Magnetic moments of AgCrVO4 (Cmcm)

The starting structure is that of CuMnVO4 (Cmcm), with Cu replaced by Ag, and Mn replaced by Cr.

Method
VASP relaxed the atoms and the lattice in PBE+U, with PBE PAW potentials (O, V_pv, Cr_pv, Ag), a 520 eV cutoff, Gaussian smearing of 0.05 eV, U = 3.25 eV on V d, U = 3.7 eV on Cr d and 5×5×3 k-points along the computed cell's own vectors. r2SCAN was run once at that geometry, with no U, from the same starting spins. Its potential for Cr has the 3p shell in the core. The spins are collinear and spin–orbit coupling is left out, so no moment has an orbital part. An atom's moment is the part within a sphere round it, so the atoms' moments needn't add up to the cell's. In a test, such moments on V to Ni lay typically 0.2 to 0.4 μB from measured ordered moments. In a test, a search of spin orders like the one below ended with antiparallel spins for three in four known antiferromagnets, and with parallel ones for seven in eight ferromagnets.

Computing times, on virtual CPUs of a shared server
Method | k-points | Work | Runs | Total CPU time
PBE+U (VASP) | 5×5×3 | 1 cell of 14 atoms, relaxed | 6 | 2.7 h
r2SCAN (VASP) | 5×5×3 | 1 cell of 14 atoms, fixed geometry | 1 | 15 min
A total includes any relaxation, mostly from another method's geometry, and further runs for band edges, spin states, other properties or references, whose cells and meshes can differ.

A machine-learned potential finds that the relaxed structure, once disturbed, distorts and gains about 18 meV per atom or more. The PBE+U formation energy is against the pure elements, each relaxed by the same method but with no U on V or Cr. It includes the fitted corrections of Wang et al. (2021) that the Materials Project uses: −0.687 eV for each O, −1.700 eV for each V and −1.999 eV for each Cr. In a test on known compounds, such values lay typically 0.05 eV per atom from measured enthalpies, and over 0.18 in one case of ten. It doesn't show whether the crystal is stable against other compounds.

Structure
The crystal is orthorhombic (Cmcm). Its 14-atom cell in JSON:
{"lattice_angstrom": [[2.9175, -4.5097, 0.0], [2.9175, 4.5097, 0.0], [0.0, 0.0, 6.9442]], "species": ["O", "O", "O", "O", "O", "O", "O", "O", "V", "V", "Cr", "Cr", "Ag", "Ag"], "fractional": [[0.777, 0.223, 0.4473], [0.223, 0.777, 0.9473], [0.223, 0.777, 0.5527], [0.777, 0.223, 0.0527], [0.7981, 0.7064, 0.25], [0.2019, 0.2936, 0.75], [0.2936, 0.2019, 0.25], [0.7064, 0.7981, 0.75], [0.6581, 0.3419, 0.25], [0.3419, 0.6581, 0.75], [0.0, 0.0, 0.0], [0.0, 0.0, 0.5], [0.3213, 0.6787, 0.25], [0.6787, 0.3213, 0.75]]}

Spin moments in μB, in the same order of atoms:
PBE+U: −0.03 −0.03 −0.03 −0.03 −0.03 −0.03 −0.03 −0.03 0.26 0.26 3.67 3.67 0.00 0.00
r2SCAN: −0.03 −0.03 −0.03 −0.03 −0.04 −0.04 −0.04 −0.04 0.39 0.39 3.58 3.58 0.00 0.00

Results
Property | Method and value
Net spin moment of the 14-atom cell | PBE+U gives 8.00 μB, r2SCAN gives 7.99 μB
Formation energy | PBE+U gives −1.818 eV/atom
Volume | PBE+U gives 13.05 Å³ per atom

In PBE+U the state given has parallel spins, and a gap at the computed k-points. Its spins started with sizes of 3 μB on V and 4 μB on Cr. The crystal was first relaxed from a start with parallel spins, and two other patterns of signs were then tried at that geometry. The first state is the one given. The nearest other had antiparallel spins that cancel, and lay 5 meV per atom of Cr above it. So small a difference leaves the true order open. The relaxation kept the symmetry of the atoms and their starting spins. Any distortions of under 0.02 Å were then averaged out.